Trigonal BaMgInGa3 from first principles

This crystal was built from SrMgGa4 (P6/mmm) by replacing Sr by Ba, then replacing 25% of the Ga by In in an ordered pattern.

How was it computed?
Structure relaxed by r2SCAN in the program VASP. Also run on that structure: the hybrid HSE06 (VASP). Relaxed separately: PBEsol (GPAW) and the machine-learned potential MACE-MPA-0.

Computing times, on virtual CPUs of a shared Intel Xeon server
Method | k-points | One run
r2SCAN (VASP) | 10×10×5 | not given
PBEsol (GPAW) | 10×10×5 | 2.3 min on 2 CPUs
HSE06 (VASP) | 8×8×4 | not given
MACE-MPA-0 | n/a | under 1 s on 1 CPU
One run is the wall time to compute the 6-atom cell from scratch, at fixed geometry with those k-points, plus any analysis of its bands, orbitals and charges, which differs between methods. HSE06 (VASP) takes its exact exchange from every second k-point along each axis.

HSE06 tends to make a metal's bands too wide and its moments too large, so a GGA is often nearer to measurement. The density of states is a broadened average over interpolated bands, and can be 20% or more from the value at the Fermi level itself.

Where are the atoms?
The crystal is trigonal (P3m1). Its primitive cell in extended XYZ format, in Å:
6
Lattice="4.7063 0 0 -2.3531 4.0758 0 0 0 7.6936" pbc="T T T"
Mg 0 0 3.929
In 0 2.717 2.338
Ga 2.353 1.359 5.245
Ga 2.353 1.359 2.453
Ga 0 2.717 5.334
Ba 0 0 7.628

What is known of its stability?
At 0 K, MACE-MPA-0 finds no imaginary vibration in a supercell of 48 atoms. Its r2SCAN energy of mixing from BaMgGa4 and BaMgIn4 in the P6/mmm structure is +26 meV/atom.

What does the calculation predict?
Method | Formation energy (eV/atom) | Volume per atom (Å³) | Bulk modulus (GPa) | Density of states within 0.4 eV of E_F (states/eV per atom)
r2SCAN | −0.354 | 24.60 | n/a | 0.46
HSE06 | n/a | n/a | n/a | 0.41
PBEsol | −0.335 | 24.00 | n/a | 0.49
MACE-MPA-0 | −0.323 | 25.20 | 33 | n/a

It has no band gap in r2SCAN. It has none in HSE06 either.